Relaxed structures: Sc3AlN4

One point defect at a time was put into Sc3AlN4: N vacancy (next to 6 Sc); Sc vacancy (site 2 of 2); O interstitial. The perfect cell has 32 atoms. Its lattice was held, and the atoms relaxed.

Sc3AlN4 (P4/mmm), relaxed in PBEsol (VASP):
{"group": "P4/mmm", "cell": {"a": 3.116, "c": 8.727}, "sites": [["Al", "1c", 0.5, 0.5, 0], ["N", "1a", 0, 0, 0], ["N", "1b", 0, 0, 0.5], ["N", "2h", 0.5, 0.5, 0.2377], ["Sc", "1d", 0.5, 0.5, 0.5], ["Sc", "2g", 0, 0, 0.2418]]}

A neutral N vacancy (next to 6 Sc) in Sc3AlN4 (P4/mmm), 32-atom cell, relaxed in PBEsol (VASP):
{"group": "I4/mmm", "cell": {"a": 6.231, "c": 17.455}, "sites": [["Al", "8f", 0.25, 0.25, 0.25], ["N", "2b", 0, 0, 0.5], ["N", "4c", 0, 0.5, 0], ["N", "4d", 0, 0.5, 0.25], ["N", "4e", 0, 0, 0.2503], ["N", "16m", 0.2492, 0.2492, 0.1306], ["Sc", "4e", 0, 0, 0.1325], ["Sc", "4e", 0, 0, 0.3703], ["Sc", "8g", 0, 0.5, 0.1284], ["Sc", "8h", 0.2444, 0.2444, 0.5]]}

A neutral Sc vacancy (site 2 of 2) in Sc3AlN4 (P4/mmm), 32-atom cell, relaxed in PBEsol (VASP):
{"group": "I4/mmm", "cell": {"a": 6.231, "c": 17.455}, "sites": [["Al", "4d", 0, 0.5, 0.25], ["Al", "4e", 0, 0, 0.2477], ["N", "4e", 0, 0, 0.1328], ["N", "4e", 0, 0, 0.3586], ["N", "8f", 0.25, 0.25, 0.25], ["N", "8g", 0, 0.5, 0.1304], ["N", "8h", 0.2392, 0.2392, 0], ["Sc", "2a", 0, 0, 0], ["Sc", "4c", 0, 0.5, 0], ["Sc", "16m", 0.2451, 0.2451, 0.3729]]}

A neutral O interstitial in Sc3AlN4 (P4/mmm), 32-atom cell, relaxed in PBEsol (VASP):
{"group": "Imm2", "cell": {"a": 6.231, "b": 17.455, "c": 6.231}, "sites": [["Al", "4c", 0.2337, 0.5, 0.7609], ["Al", "4c", 0.2385, 0.5, 0.2198], ["N", "2a", 0, 0, 0.1115], ["N", "2a", 0, 0, 0.4962], ["N", "2b", 0, 0.5, 0.5082], ["N", "2b", 0, 0.5, 0.997], ["N", "4d", 0, 0.2475, 0.9998], ["N", "4d", 0, 0.2496, 0.4981], ["N", "8e", 0.2448, 0.3777, 0.7526], ["N", "8e", 0.2473, 0.3813, 0.2478], ["O", "2a", 0, 0, 0.8771], ["Sc", "4d", 0, 0.1191, 0], ["Sc", "4d", 0, 0.1218, 0.4964], ["Sc", "4d", 0, 0.374, 0.9972], ["Sc", "4d", 0, 0.3786, 0.4979], ["Sc", "8e", 0.2499, 0.2501, 0.7485]]}
